Relaxed structures: InGa2Te3

One point defect at a time was put into a sheet of InGa2Te3: Te vacancy (site 2 of 6); Te vacancy (site 6 of 6); Ga-on-Te antisite (site 6 of 6). The perfect cell has 36 atoms. Its lattice was held, and the atoms relaxed.

A sheet of InGa2Te3, relaxed in PBEsol:
36
Lattice="-2.0826 12.2252 0 -10.9009 -8.147 0 0 0 18.5727" pbc="T T F"
Te -6.615 -1.127 6.524
Te -7.309 2.948 6.524
Te -8.003 7.023 6.524
Te -3.048 1.577 7.325
Te -3.742 5.652 7.325
Te -4.436 9.728 7.325
Te -9.767 -3.761 7.426
Te -10.461 0.315 7.426
Te -11.155 4.39 7.426
Ga -7.202 -3.324 7.929
Ga -7.897 0.751 7.929
Ga -8.591 4.826 7.929
In -4.382 -0.747 8.205
In -5.077 3.328 8.205
In -5.771 7.404 8.205
Ga -9.945 -5.888 9.053
Ga -10.64 -1.813 9.053
Ga -11.334 2.263 9.053
In -1.524 1.837 9.727
In -2.218 5.912 9.727
In -2.913 9.987 9.727
Ga -7.183 -3.32 10.363
Ga -7.877 0.755 10.363
Ga -8.571 4.83 10.363
Ga -4.446 -0.757 10.792
Ga -5.14 3.318 10.792
Ga -5.834 7.393 10.792
Te -8.326 -5.612 11.157
Te -9.02 -1.537 11.157
Te -9.714 2.538 11.157
Te -1.936 -0.33 11.508
Te -2.631 3.745 11.508
Te -3.325 7.82 11.508
Te -5.195 -2.982 12.074
Te -5.89 1.093 12.074
Te -6.584 5.168 12.074

A sheet of InGa2Te3, relaxed in r2SCAN:
36
Lattice="-2.1008 12.332 0 -11.0119 -8.2209 0 0 0 18.5727" pbc="T T F"
Te -6.684 -1.139 6.548
Te -7.384 2.972 6.548
Te -8.085 7.083 6.548
Te -3.07 1.592 7.31
Te -3.77 5.703 7.31
Te -4.47 9.813 7.31
Te -9.866 -3.796 7.429
Te -10.567 0.315 7.429
Te -11.267 4.426 7.429
Ga -7.29 -3.357 7.936
Ga -7.99 0.754 7.936
Ga -8.691 4.864 7.936
In -4.4 -0.75 8.189
In -5.101 3.361 8.189
In -5.801 7.472 8.189
Ga -10.051 -5.942 9.053
Ga -10.751 -1.832 9.053
Ga -11.451 2.279 9.053
In -1.53 1.854 9.73
In -2.23 5.965 9.73
In -2.931 10.076 9.73
Ga -7.278 -3.355 10.376
Ga -7.978 0.756 10.376
Ga -8.679 4.866 10.376
Ga -4.48 -0.763 10.787
Ga -5.18 3.347 10.787
Ga -5.881 7.458 10.787
Te -8.419 -5.664 11.166
Te -9.119 -1.554 11.166
Te -9.82 2.557 11.166
Te -1.958 -0.334 11.508
Te -2.658 3.777 11.508
Te -3.359 7.888 11.508
Te -5.246 -3.009 12.051
Te -5.946 1.102 12.051
Te -6.647 5.213 12.051

A neutral Te vacancy (site 2 of 6) in a sheet of InGa2Te3, 36-atom cell, relaxed in PBEsol:
35
Lattice="-2.0826 12.2252 0 -10.9009 -8.147 0 0 0 18.5727" pbc="T T F"
Te -6.607 -1.089 6.425
Te -7.239 3.015 6.448
Te -7.979 7.005 6.506
Te -10.611 0.341 7.343
Te -3.012 1.563 7.337
Te -4.489 9.705 7.301
Te -11.186 4.492 7.4
Te -3.581 5.699 7.484
Te -9.777 -3.508 7.744
Ga -7.187 -3.26 7.801
Ga -8.002 0.804 7.773
Ga -8.6 4.803 7.885
In -4.41 -0.747 8.175
In -5.015 3.362 8.181
In -5.744 7.366 8.214
Ga -11.422 2.309 8.953
Ga -9.926 -5.814 9.103
Ga -10.254 -1.339 9.498
In -2.979 10.02 9.711
In -1.515 1.871 9.762
In -1.962 6.022 9.909
Ga -6.716 -3.684 10.17
Ga -8.271 0.404 10.17
Ga -8.543 4.673 10.319
Ga -4.513 -0.764 10.761
Ga -5.2 3.213 10.758
Ga -5.856 7.313 10.824
Te -8.204 -5.642 11.137
Te -9.812 2.445 11.077
Te -2.014 -0.305 11.502
Te -2.688 3.732 11.535
Te -3.397 7.885 11.553
Te -6.177 0.951 11.906
Te -5.18 -2.976 12.138
Te -6.612 5.076 12.075

A neutral Te vacancy (site 2 of 6) in a sheet of InGa2Te3, 36-atom cell, relaxed in r2SCAN:
35
Lattice="-2.1008 12.332 0 -11.0119 -8.2209 0 0 0 18.5727" pbc="T T F"
Te -6.685 -1.111 6.457
Te -7.324 3.049 6.475
Te -8.055 7.081 6.559
Te -10.71 0.364 7.334
Te -3.043 1.574 7.316
Te -4.506 9.793 7.286
Te -11.297 4.533 7.403
Te -3.592 5.731 7.453
Te -9.88 -3.563 7.718
Ga -7.289 -3.287 7.836
Ga -8.09 0.814 7.775
Ga -8.703 4.851 7.9
In -4.424 -0.759 8.154
In -5.042 3.393 8.169
In -5.739 7.429 8.197
Ga -11.536 2.333 8.953
Ga -10.048 -5.868 9.096
Ga -10.371 -1.36 9.476
In -2.989 10.106 9.721
In -1.533 1.882 9.761
In -1.972 6.069 9.913
Ga -6.877 -3.705 10.216
Ga -8.373 0.419 10.172
Ga -8.658 4.723 10.341
Ga -4.552 -0.777 10.748
Ga -5.242 3.242 10.756
Ga -5.861 7.368 10.808
Te -9.92 2.471 11.089
Te -8.333 -5.692 11.159
Te -2.041 -0.314 11.5
Te -2.714 3.761 11.535
Te -3.4 7.949 11.569
Te -6.22 0.952 11.886
Te -5.223 -3.027 12.097
Te -6.67 5.124 12.052

A neutral Te vacancy (site 6 of 6) in a sheet of InGa2Te3, 36-atom cell, relaxed in PBEsol:
35
Lattice="-2.0826 12.2252 0 -10.9009 -8.147 0 0 0 18.5727" pbc="T T F"
Te -7.281 2.953 6.507
Te -6.488 -1.163 6.594
Te -7.896 7.099 6.594
Te -10.4 0.27 7.347
Te -11.112 4.452 7.347
Te -9.747 -3.757 7.438
Te -3.078 1.366 7.391
Te -3.841 5.842 7.391
Ga -7.833 0.744 7.922
Ga -8.533 4.855 7.922
Ga -7.192 -3.322 7.978
In -5.039 3.335 8.173
In -4.19 -1.134 8.332
In -5.717 7.833 8.332
Ga -11.43 2.246 8.857
Ga -9.944 -5.897 9.042
Ga -10.642 -1.804 9.042
In -3.153 9.946 9.45
In -1.516 1.795 9.73
In -2.225 5.955 9.73
Ga -7.934 0.765 10.349
Ga -8.622 4.802 10.349
Ga -7.18 -3.32 10.418
Ga -5.118 3.321 10.762
Ga -4.454 -0.807 10.903
Ga -5.859 7.437 10.903
Te -9.856 2.514 11.054
Te -8.343 -5.625 11.164
Te -9.041 -1.53 11.164
Te -1.891 -0.403 11.473
Te -2.611 3.749 11.48
Te -3.306 7.904 11.473
Te -5.926 1.122 12.046
Te -6.608 5.129 12.046
Te -5.261 -2.993 12.227

A neutral Ga-on-Te antisite (site 6 of 6) in a sheet of InGa2Te3, 36-atom cell, spin-polarized, relaxed in PBEsol:
36
Lattice="-2.0826 12.2252 0 -10.9009 -8.147 0 0 0 18.5727" pbc="T T F"
Te -7.293 2.951 6.505
Te -6.632 -1.166 6.571
Te -8.032 7.054 6.571
Ga -3.738 9.847 6.838
Te -10.46 0.308 7.403
Te -3.058 1.214 7.404
Te -11.157 4.396 7.403
Te -3.872 5.992 7.404
Te -9.838 -3.773 7.486
Ga -7.881 0.754 7.931
Ga -8.576 4.829 7.931
Ga -7.279 -3.337 7.975
In -5.004 3.341 8.117
In -4.306 -1.279 8.245
In -5.875 7.932 8.245
Ga -11.378 2.255 9.006
Ga -9.969 -5.926 9.08
Ga -10.675 -1.784 9.08
In -3.099 9.955 9.678
In -1.529 1.714 9.761
In -2.264 6.026 9.761
Ga -7.195 -3.322 10.419
Ga -7.919 0.762 10.356
Ga -8.608 4.809 10.356
Ga -5.068 3.33 10.726
Ga -4.441 -0.848 10.819
Ga -5.86 7.48 10.819
Te -8.343 -5.633 11.179
Te -9.043 -1.522 11.179
Te -9.77 2.529 11.159
Te -2.582 3.754 11.446
Te -1.937 -0.374 11.615
Te -3.34 7.862 11.615
Te -5.86 1.115 11.978
Te -6.549 5.157 11.978
Te -5.275 -2.995 12.212

A neutral Ga-on-Te antisite (site 6 of 6) in a sheet of InGa2Te3, 36-atom cell, spin-polarized, relaxed in r2SCAN:
36
Lattice="-2.1008 12.332 0 -11.0119 -8.2209 0 0 0 18.5727" pbc="T T F"
Te -7.375 2.974 6.526
Te -6.724 -1.185 6.574
Te -8.137 7.113 6.574
Ga -3.747 9.937 6.91
Te -10.57 0.321 7.42
Te -3.098 1.252 7.379
Te -11.268 4.419 7.42
Te -3.909 6.014 7.379
Te -9.957 -3.811 7.485
Ga -7.974 0.749 7.931
Ga -8.677 4.874 7.931
Ga -7.387 -3.373 7.967
In -5.054 3.369 8.113
In -4.352 -1.282 8.201
In -5.931 7.99 8.201
Ga -11.432 2.282 9.049
Ga -10.083 -5.986 9.079
Ga -10.796 -1.8 9.079
In -1.548 1.742 9.75
In -2.285 6.065 9.75
In -2.956 10.071 9.787
Ga -7.31 -3.36 10.418
Ga -7.991 0.754 10.364
Ga -8.691 4.864 10.364
Ga -5.122 3.357 10.727
Ga -4.487 -0.862 10.79
Ga -5.92 7.549 10.79
Te -8.44 -5.692 11.181
Te -9.149 -1.534 11.181
Te -9.812 2.558 11.184
Te -2.621 3.783 11.443
Te -1.984 -0.364 11.606
Te -3.393 7.908 11.606
Te -5.906 1.113 11.961
Te -6.605 5.216 11.961
Te -5.338 -3.024 12.171
